Relaxed structures: RbKCuAs

In RbKCuAs, a fraction x of the K atoms was replaced by Na. Every composition used one cell of 8 atoms with 2 of these sites, and the atoms and the lattice relaxed.

RbKCuAs (Ama2), relaxed in r2SCAN (GPAW):
{"group": "Ama2", "cell": {"a": 6.014, "b": 7.624, "c": 10.304}, "sites": [["As", "4b", 0.25, 0.2665, 0.8331], ["Cu", "4a", 0, 0, 0.328], ["K", "4b", 0.25, 0.3495, 0.1643], ["Rb", "4b", 0.25, 0.3512, 0.4992]]}

Rb2KNaCu2As2 (Pm), relaxed in r2SCAN (GPAW):
{"group": "Pm", "cell": {"a": 6.342, "b": 5.791, "c": 6.38, "beta": 104.37}, "sites": [["As", "1a", 0.0704, 0, 0.4263], ["As", "1b", 0.5663, 0.5, 0.8596], ["Cu", "2c", 0.3163, 0.2389, 0.6627], ["K", "1a", 0.5221, 0, 0.2136], ["Na", "1b", 0.8607, 0.5, 0.5269], ["Rb", "1a", 0.8467, 0, 0.8594], ["Rb", "1b", 0.1503, 0.5, 0.1399]]}

RbNaCuAs (Ama2), relaxed in r2SCAN (GPAW):
{"group": "Ama2", "cell": {"a": 5.806, "b": 7.506, "c": 9.824}, "sites": [["As", "4b", 0.25, 0.2591, 0.8388], ["Cu", "4a", 0, 0, 0.3218], ["Na", "4b", 0.25, 0.3461, 0.1622], ["Rb", "4b", 0.25, 0.3516, 0.5016]]}
